Relaxed structures: YZnPO

Films of YZnPO with (11-20) faces were cut to different thicknesses. Each has the bulk's composition, and bare surfaces. Indices refer to the conventional cell of the ordered crystal (R-3m). The in-plane lattice was held at the bulk's, and all atoms relaxed.

The (11-20) surface of YZnPO (R-3m), 3.8 Å film, relaxed in PBEsol (VASP):
16
Lattice="10.2403 0.0004 0 -1.4465 6.5069 0 0 0 14.9243" pbc="T T F"
P 6.232 2.427 6.298
P 2.562 4.081 6.298
O 0.536 1.204 6.566
O 8.258 5.304 6.566
Y 8.652 0.697 6.79
Zn 3.79 2.14 6.78
Zn 5.004 4.367 6.78
Y 0.142 5.81 6.79
Zn 5.727 1.114 8.144
Y 0.865 2.557 8.134
Y 7.928 3.95 8.134
Zn 3.067 5.393 8.144
O 8.981 2.05 8.358
O -0.188 4.457 8.358
P 3.285 0.827 8.626
P 5.509 5.68 8.626

The (11-20) surface of YZnPO (R-3m), 5.8 Å film, relaxed in PBEsol (VASP):
24
Lattice="10.2403 0.0004 0 -1.4465 6.5069 0 0 0 16.8487" pbc="T T F"
P 6.184 2.431 6.276
P 2.61 4.077 6.276
O 0.57 1.199 6.65
Zn 3.846 2.105 6.646
Zn 4.948 4.402 6.646
O 8.224 5.308 6.65
Y 8.718 0.75 6.676
Y 0.075 5.758 6.676
P 3.291 0.65 8.424
Zn 5.862 1.453 8.424
O 8.915 2.016 8.424
Y 0.967 2.469 8.424
Y 7.826 4.038 8.424
O -0.122 4.491 8.424
Zn 2.932 5.054 8.424
P 5.503 5.857 8.424
Y 8.718 0.75 10.173
O 0.57 1.199 10.199
Zn 3.846 2.105 10.203
Zn 4.948 4.402 10.203
O 8.224 5.308 10.199
Y 0.075 5.758 10.173
P 6.184 2.431 10.573
P 2.61 4.077 10.573

The (11-20) surface of YZnPO (R-3m), 7.7 Å film, relaxed in PBEsol (VASP):
32
Lattice="10.2403 0.0004 0 -1.4465 6.5069 0 0 0 18.773" pbc="T T F"
P 6.208 2.428 6.264
P 2.586 4.08 6.264
Zn 3.838 2.122 6.621
Zn 4.955 4.385 6.621
Y 8.692 0.737 6.742
O 0.548 1.199 6.661
O 8.245 5.308 6.661
Y 0.102 5.77 6.742
Zn 5.782 1.344 8.335
Zn 3.012 5.163 8.335
P 3.305 0.719 8.411
Y 0.918 2.485 8.368
Y 7.876 4.022 8.368
P 5.488 5.789 8.411
O 8.915 1.998 8.483
O -0.122 4.509 8.483
O 0.602 1.256 10.29
O 8.192 5.252 10.29
Y 8.599 0.768 10.405
Zn 3.735 1.91 10.438
P 6.212 2.535 10.362
P 2.582 3.972 10.362
Zn 5.059 4.597 10.438
Y 0.195 5.739 10.405
Y 0.825 2.517 12.031
Y 7.969 3.99 12.031
O 8.969 2.055 12.112
O -0.175 4.453 12.112
Zn 5.679 1.132 12.152
Zn 3.115 5.376 12.152
P 3.309 0.826 12.509
P 5.485 5.681 12.509

The (11-20) surface of YZnPO (R-3m), 9.6 Å film, relaxed in PBEsol (VASP):
40
Lattice="10.2403 0.0004 0 -1.4465 6.5069 0 0 0 20.6974" pbc="T T F"
P 6.203 2.428 6.246
P 2.591 4.079 6.246
Zn 3.835 2.121 6.614
Zn 4.959 4.386 6.614
Y 8.704 0.748 6.73
O 0.56 1.198 6.678
O 8.234 5.309 6.678
Y 0.09 5.759 6.73
Zn 5.793 1.353 8.319
Zn 3.001 5.154 8.319
P 3.289 0.699 8.396
Y 0.935 2.479 8.41
Y 7.859 4.028 8.41
P 5.505 5.808 8.396
O 8.929 2.007 8.481
O -0.135 4.5 8.481
Y 8.658 0.78 10.349
O 0.607 1.267 10.349
Zn 3.798 1.963 10.349
P 6.201 2.507 10.349
P 2.593 4.001 10.349
Zn 4.995 4.545 10.349
O 8.187 5.241 10.349
Y 0.136 5.728 10.349
O 8.929 2.007 12.216
O -0.135 4.5 12.216
P 3.289 0.699 12.301
Y 0.935 2.479 12.287
Y 7.859 4.028 12.287
P 5.505 5.808 12.301
Zn 5.793 1.353 12.378
Zn 3.001 5.154 12.378
Y 8.704 0.748 13.968
O 0.56 1.198 14.019
O 8.234 5.309 14.019
Y 0.09 5.759 13.968
Zn 3.835 2.121 14.084
Zn 4.959 4.386 14.084
P 6.203 2.428 14.452
P 2.591 4.079 14.452
